Crystal record: Hg2GeS4 (I-42m)

Hg2GeS4 was derived from Hg2GeTe4 (I-42m) by replacing Te by S.

How was it computed?
We optimised the atoms and lattice with plane-wave HSE06 in VASP, keeping the symmetry. We then ran GLLB-SC (GPAW) and the hybrid SCAN0 (VASP) on the result. For comparison we relaxed it with r2SCAN (VASP).

Computing times, on virtual CPUs of a shared Intel Xeon server
Method | k-points | One run
HSE06 (VASP) | 3×3×3 | not given
r2SCAN (VASP) | 6×6×6 | not given
GLLB-SC (GPAW) | 6×6×6 | 67 s on 2 CPUs
SCAN0 (VASP) | 3×3×3 | not given
G0W0@r2SCAN (VASP) | 3×3×3 | not given
evGW0@r2SCAN (VASP) | 3×3×3 | not given
One run is the wall time to compute the 7-atom cell from scratch, at fixed geometry with those k-points, plus any analysis of its bands, orbitals and charges, which differs between methods. Semilocal runs correct the energies, forces and stresses of HSE06 (VASP) for a coarse k-mesh, and a single run's time leaves them out.

Spin-orbit coupling is left out of the properties listed below, though the crystal holds Hg. The formation energy's elemental references include the S8 molecule. Optical values are for the mean permittivity over polarisations, from direct transitions, broadened by 0.1 eV or more, and lack excitons, local fields and phonons. They have a k-mesh of their own (10×10×10), which can leave them a few per cent off. For SCAN0 they come from the transitions of r2SCAN, all moved by the difference between the direct gaps, which can jump by a few tenths of an eV where that gap changes its k-point or its bands. For HSE06 they come from its own bands, often on a coarser mesh. The onset of absorption is not the band gap. In tests on known crystals, it was typically 23% too low in PBEsol and 8% too low in r2SCAN, but 9% too high with the hybrid HSE06. In tests on transparent crystals, the index at 589 nm was typically 11% too high in PBEsol and 6% too high in r2SCAN, and 3 or 4% off with the hybrid HSE06. In tests on known crystals, the index and extinction at 193 nm were typically 0.1 off, and at times 0.6. A method whose gap is too narrow can find absorption in a crystal that is really transparent at that wavelength. SCAN0 is a global hybrid on the meta-GGA SCAN. SCAN0 typically makes a semiconductor's gap 0.7 eV too wide. The HSE06 k-mesh is coarse, which can put its gap about 0.05 eV off.

Where are the atoms?
The crystal is tetragonal, I-42m (No. 121), with a = 5.940 Å, c = 10.194 Å. Its sites are Ge 2a (0, 0, 0); S 8i (0.230, 0.230, 0.1066); Hg 4d (0, 1/2, 1/4). Hg has 4 S at 2.56 Å; Ge has 4 S at 2.22 Å.

What does the calculation predict?
Property | HSE06 | r2SCAN | GLLB-SC | SCAN0
Band gap (eV) | 2.08 | 1.45 | 2.17 | 2.83
Formation energy (eV/atom) | −0.292 | −0.298 | n/a | n/a
Volume per atom (Å³) | 25.69 | 25.45 | n/a | n/a
Onset of strong absorption (10 per μm), in eV | 3.21 | 2.54 | n/a | 3.61
Reflectance at 589 nm (%) | 21.0 | 24.8 | n/a | 18.7
Refractive index at 589 nm | 2.69 | 2.96 | n/a | 2.53
Extinction coefficient at 193 nm | 1.11 | 1.47 | n/a | 1.21
Harmonic-mean electron mass (m_e) | n/a | 0.184 | 0.190 | n/a

In HSE06 the conduction edge is mainly Hg s and S s. The self-consistent evGW0@r2SCAN in the program VASP gives a band gap of 2.26 eV.